Monoclinic IrZrTe4 from first principles

IrZrTe4 was built from IrSnS4 (P2/m) by replacing S by Te, then replacing Sn by Zr.

How was it computed?
The geometry is from r2SCAN+rVV10 (our DFT code, 500 eV cutoff) under symmetry constraints. Single-point runs followed with the hybrid HSE06 (our DFT code). Values from rVV10 (our DFT code) follow a separate relaxation.

Computing times, on virtual CPUs of a shared AMD EPYC server
Method | k-points | One run
r2SCAN+rVV10 (our DFT code) | 5×9×6 | 49 s on 1 CPU
rVV10 (our DFT code) | 5×9×6 | 45 s on 1 CPU
r2SCAN (our DFT code) | 5×9×6 | 46 s on 1 CPU
OFR2 (VASP) | 5×9×6 | not given
HSE06 (our DFT code) | 4×7×5 | 53 s on 4 CPUs
One run is the wall time to compute the 6-atom cell from scratch, at fixed geometry with those k-points, plus any analysis of its bands, orbitals and charges, which differs between methods.

The cell's proportions changed by 43% as it relaxed. A machine-learned potential finds that this structure, once disturbed, distorts and gains at least 58 meV per atom. HSE06 tends to make a metal's bands too wide and its moments too large, so a GGA is often nearer to measurement. The density of states is a broadened average over interpolated bands, and can be 20% or more from the value at the Fermi level itself.

Where are the atoms?
The crystal is monoclinic (P2/m). Its primitive cell in POSCAR format:
IrZrTe4
1.0
6.1303 0 1.3576
0 3.8959 0
-1.1999 0 6.8153
Te Zr Ir
4 1 1
Direct
0.3544 0 0.2412
0.6456 0 0.7588
0.1866 0.5 0.7364
0.8134 0.5 0.2636
0 0 0
0.5 0.5 0

What is known of its stability?
At 0 K, rVV10 finds it unstable, with imaginary vibration at the zone centre (down to 94i cm⁻¹).

What does the calculation predict?
Property | Method and value
Formation energy (eV/atom) | r2SCAN+rVV10 gives −0.578, rVV10 gives −0.433
Volume per atom (Å³) | r2SCAN+rVV10 gives 28.19, rVV10 gives 28.91
Bulk modulus (GPa) | r2SCAN+rVV10 gives 29, rVV10 gives 32
Density of states at E_F (states/eV per atom) | r2SCAN+rVV10 gives 0.41, HSE06 gives 0.33, rVV10 gives 0.51
Shear modulus (GPa) | r2SCAN+rVV10 gives 13, rVV10 gives 11
Debye temperature from elasticity (K) | r2SCAN+rVV10 gives 144, rVV10 gives 134
Highest phonon at Γ (cm⁻¹) | rVV10 gives 202

It has no band gap in r2SCAN+rVV10, and the states at the Fermi level are mainly Te p and Ir d. It has none in HSE06 either.